Crystal record: CdHgSeS (Cc)

This crystal was derived from CdHgSe2 (I-42d) by replacing 50% of the Se by S in an ordered pattern.

r2SCAN: meta-GGA DFT (our DFT code), gave the structure
HSE06: hybrid DFT (our DFT code), relaxed for itself
PBEsol: plane-wave DFT (our DFT code), relaxed for itself

Computing times, on virtual CPUs of a shared AMD EPYC server
Method | k-points | One run
r2SCAN (our DFT code) | 6×6×6 | 2.9 min on 1 CPU
r2SCAN (VASP) | 6×6×6 | not given
PBEsol (our DFT code) | 6×6×6 | 92 s on 1 CPU
TPSS (VASP) | 6×6×6 | not given
HSE06 (our DFT code) | 3×3×3 | 99 s on 1 CPU
HISS (our DFT code) | 3×3×3 | 1.7 min on 1 CPU
One run is the wall time to compute the 8-atom cell from scratch, at fixed geometry with those k-points, plus any analysis of its bands, orbitals and charges, which differs between methods. Semilocal runs correct the energies, forces and stresses of HSE06 (our DFT code) and HISS (our DFT code) for a coarse k-mesh, and a single run's time leaves them out.

Spin-orbit coupling is left out of the properties listed below, though the crystal holds Hg. The formation energy's elemental references include the S8 molecule. The HSE06 k-mesh is coarse, which can put its gap about 0.05 eV off.

The crystal is monoclinic (Cc). Its primitive cell in POSCAR format:
CdHgSeS
1.0
-3.0118 3.0142 6.034
3.0142 -3.0118 6.034
3.012 3.012 -6.0328
S Se Cd Hg
2 2 2 2
Direct
0.6216 0.6249 0.4966
0.3749 0.8716 0.9966
0.1284 0.1249 0.5032
0.8749 0.3784 0.0032
0.2651 0.7496 0.5149
0.4996 0.5151 0.0149
0.736 0.2494 0.4853
0.9994 0.986 0.9853

At 0 K, r2SCAN finds no imaginary vibration at the zone centre.

Property | Method and value
Band gap (eV) | r2SCAN gives 0.38, HSE06 gives 0.89, PBEsol gives 0.00
Formation energy (eV/atom) | r2SCAN gives −0.512, HSE06 gives −0.525, PBEsol gives −0.400
Volume per atom (Å³) | r2SCAN gives 27.39, HSE06 gives 27.42, PBEsol gives 26.69
Bulk modulus (GPa) | PBEsol gives 56
Harmonic-mean electron mass (m_e) | r2SCAN gives 0.046, HSE06 gives 0.081

In r2SCAN the gap is direct; the valence edge is mainly Se p and S p; the conduction edge is mainly Hg s and Cd s. The hybrid HISS in our DFT code disagrees on the band gap, giving 1.31 eV.